Relaxed structures: Au4Cu3Zn

In Au4Cu3Zn, one Cu atom in 12 (next to 8 Au and 4 Zn) was replaced by Ni, Pd or Cd. All runs used one cell of 32 atoms, in which the atoms and the lattice relaxed.

Au4Cu3Zn (C2/m), relaxed in PBEsol:
{"group": "C2/m", "cell": {"a": 5.626, "b": 5.636, "c": 7.819, "beta": 110.95}, "sites": [["Au", "8j", 0.1239, 0.25, 0.7476], ["Cu", "2a", 0, 0, 0], ["Cu", "4i", 0.2495, 0, 0.4989], ["Zn", "2b", 0, 0.5, 0]]}

Ni substituting for Cu (next to 8 Au and 4 Zn) in Au4Cu3Zn (C2/m), 1 in 12, relaxed in PBEsol:
{"group": "C2/m", "cell": {"a": 11.26, "b": 11.256, "c": 7.815, "beta": 111.18}, "sites": [["Au", "8j", 0.0611, 0.1249, 0.7459], ["Au", "8j", 0.0626, 0.3751, 0.75], ["Au", "8j", 0.1876, 0.3749, 0.2509], ["Au", "8j", 0.1883, 0.1247, 0.2535], ["Cu", "2b", 0, 0.5, 0], ["Cu", "4e", 0.25, 0.25, 0], ["Cu", "4i", 0.1239, 0.5, 0.4983], ["Cu", "4i", 0.1255, 0, 0.4998], ["Cu", "8j", 0.1253, 0.2506, 0.5014], ["Ni", "2a", 0, 0, 0], ["Zn", "4g", 0, 0.2452, 0], ["Zn", "4i", 0.2451, 0, 0.9991]]}

Ni substituting for Cu (next to 8 Au and 4 Zn) in Au4Cu3Zn (C2/m), 1 in 12, relaxed in r2SCAN:
{"group": "C2/m", "cell": {"a": 11.647, "b": 11.41, "c": 7.683, "beta": 112.41}, "sites": [["Au", "8j", 0.0612, 0.1247, 0.7464], ["Au", "8j", 0.0626, 0.375, 0.7502], ["Au", "8j", 0.1874, 0.3749, 0.2508], ["Au", "8j", 0.1884, 0.1246, 0.2533], ["Cu", "2b", 0, 0.5, 0], ["Cu", "4e", 0.25, 0.25, 0], ["Cu", "4i", 0.1238, 0.5, 0.4984], ["Cu", "4i", 0.1255, 0, 0.4999], ["Cu", "8j", 0.1252, 0.2503, 0.5015], ["Ni", "2a", 0, 0, 0], ["Zn", "4g", 0, 0.2453, 0], ["Zn", "4i", 0.246, 0, 0.9992]]}

Ni substituting for Cu (next to 8 Au and 4 Zn) in Au4Cu3Zn (C2/m), 1 in 12, relaxed in HSE06:
{"group": "C2/m", "cell": {"a": 11.276, "b": 11.271, "c": 8.077, "beta": 110.66}, "sites": [["Au", "8j", 0.0612, 0.125, 0.7466], ["Au", "8j", 0.0629, 0.3752, 0.7508], ["Au", "8j", 0.1874, 0.3749, 0.25], ["Au", "8j", 0.1879, 0.1245, 0.2526], ["Cu", "2b", 0, 0.5, 0], ["Cu", "4e", 0.25, 0.25, 0], ["Cu", "4i", 0.1239, 0.5, 0.4977], ["Cu", "4i", 0.1252, 0, 0.4997], ["Cu", "8j", 0.1255, 0.2507, 0.502], ["Ni", "2a", 0, 0, 0], ["Zn", "4g", 0, 0.2437, 0], ["Zn", "4i", 0.2429, 0, 0.9988]]}

Pd substituting for Cu (next to 8 Au and 4 Zn) in Au4Cu3Zn (C2/m), 1 in 12, relaxed in PBEsol:
{"group": "C2/m", "cell": {"a": 11.238, "b": 11.248, "c": 7.902, "beta": 110.87}, "sites": [["Au", "8j", 0.0607, 0.1266, 0.737], ["Au", "8j", 0.0632, 0.3755, 0.7531], ["Au", "8j", 0.1869, 0.3752, 0.2491], ["Au", "8j", 0.1921, 0.1263, 0.2608], ["Cu", "2b", 0, 0.5, 0], ["Cu", "4e", 0.25, 0.25, 0], ["Cu", "4i", 0.1214, 0.5, 0.496], ["Cu", "4i", 0.1276, 0, 0.4994], ["Cu", "8j", 0.1248, 0.2528, 0.5002], ["Pd", "2a", 0, 0, 0], ["Zn", "4g", 0, 0.244, 0], ["Zn", "4i", 0.2435, 0, 0.998]]}

Pd substituting for Cu (next to 8 Au and 4 Zn) in Au4Cu3Zn (C2/m), 1 in 12, relaxed in r2SCAN:
{"group": "C2/m", "cell": {"a": 11.404, "b": 11.367, "c": 7.895, "beta": 111.23}, "sites": [["Au", "8j", 0.0607, 0.1267, 0.736], ["Au", "8j", 0.0635, 0.3756, 0.7543], ["Au", "8j", 0.1865, 0.3752, 0.2482], ["Au", "8j", 0.1926, 0.1264, 0.2614], ["Cu", "2b", 0, 0.5, 0], ["Cu", "4e", 0.25, 0.25, 0], ["Cu", "4i", 0.121, 0.5, 0.4956], ["Cu", "4i", 0.1281, 0, 0.4993], ["Cu", "8j", 0.1247, 0.2531, 0.4998], ["Pd", "2a", 0, 0, 0], ["Zn", "4g", 0, 0.243, 0], ["Zn", "4i", 0.2425, 0, 0.9976]]}

Pd substituting for Cu (next to 8 Au and 4 Zn) in Au4Cu3Zn (C2/m), 1 in 12, relaxed in HSE06:
{"group": "C2/m", "cell": {"a": 11.288, "b": 11.299, "c": 8.128, "beta": 110.53}, "sites": [["Au", "8j", 0.0609, 0.1264, 0.7387], ["Au", "8j", 0.0633, 0.3755, 0.7531], ["Au", "8j", 0.1868, 0.3751, 0.2486], ["Au", "8j", 0.1916, 0.126, 0.2598], ["Cu", "2b", 0, 0.5, 0], ["Cu", "4e", 0.25, 0.25, 0], ["Cu", "4i", 0.1218, 0.5, 0.4955], ["Cu", "4i", 0.1271, 0, 0.4994], ["Cu", "8j", 0.125, 0.2522, 0.5009], ["Pd", "2a", 0, 0, 0], ["Zn", "4g", 0, 0.2434, 0], ["Zn", "4i", 0.2429, 0, 0.998]]}

Cd substituting for Cu (next to 8 Au and 4 Zn) in Au4Cu3Zn (C2/m), 1 in 12, relaxed in PBEsol:
{"group": "C2/m", "cell": {"a": 11.376, "b": 11.476, "c": 7.764, "beta": 111.64}, "sites": [["Au", "8j", 0.0617, 0.3755, 0.7482], ["Au", "8j", 0.0627, 0.1275, 0.7393], ["Au", "8j", 0.1881, 0.3757, 0.2535], ["Au", "8j", 0.1924, 0.1278, 0.2586], ["Cd", "2a", 0, 0, 0], ["Cu", "2b", 0, 0.5, 0], ["Cu", "4e", 0.25, 0.25, 0], ["Cu", "4i", 0.1232, 0.5, 0.4986], ["Cu", "4i", 0.1259, 0, 0.4965], ["Cu", "8j", 0.1246, 0.2517, 0.4986], ["Zn", "4g", 0, 0.2549, 0], ["Zn", "4i", 0.2451, 0.5, 0.0007]]}

Cd substituting for Cu (next to 8 Au and 4 Zn) in Au4Cu3Zn (C2/m), 1 in 12, relaxed in r2SCAN:
{"group": "C2/m", "cell": {"a": 11.633, "b": 11.653, "c": 7.691, "beta": 112.43}, "sites": [["Au", "8j", 0.0618, 0.3755, 0.7486], ["Au", "8j", 0.0634, 0.1276, 0.7388], ["Au", "8j", 0.188, 0.3758, 0.2534], ["Au", "8j", 0.1932, 0.1282, 0.2591], ["Cd", "2a", 0, 0, 0], ["Cu", "2b", 0, 0.5, 0], ["Cu", "4e", 0.25, 0.25, 0], ["Cu", "4i", 0.1229, 0.5, 0.4983], ["Cu", "4i", 0.1258, 0, 0.4952], ["Cu", "8j", 0.1242, 0.2515, 0.4978], ["Zn", "4g", 0, 0.2544, 0], ["Zn", "4i", 0.2457, 0.5, 0.0007]]}

Cd substituting for Cu (next to 8 Au and 4 Zn) in Au4Cu3Zn (C2/m), 1 in 12, relaxed in HSE06:
{"group": "C2/m", "cell": {"a": 11.526, "b": 11.649, "c": 7.861, "beta": 111.74}, "sites": [["Au", "8j", 0.0617, 0.3755, 0.7482], ["Au", "8j", 0.0631, 0.1275, 0.7405], ["Au", "8j", 0.188, 0.3756, 0.2533], ["Au", "8j", 0.1921, 0.1279, 0.2575], ["Cd", "2a", 0, 0, 0], ["Cu", "2b", 0, 0.5, 0], ["Cu", "4e", 0.25, 0.25, 0], ["Cu", "4i", 0.1236, 0.5, 0.4989], ["Cu", "4i", 0.1255, 0, 0.4963], ["Cu", "8j", 0.1246, 0.2512, 0.4987], ["Zn", "4g", 0, 0.2553, 0], ["Zn", "4i", 0.2445, 0.5, 0.0009]]}
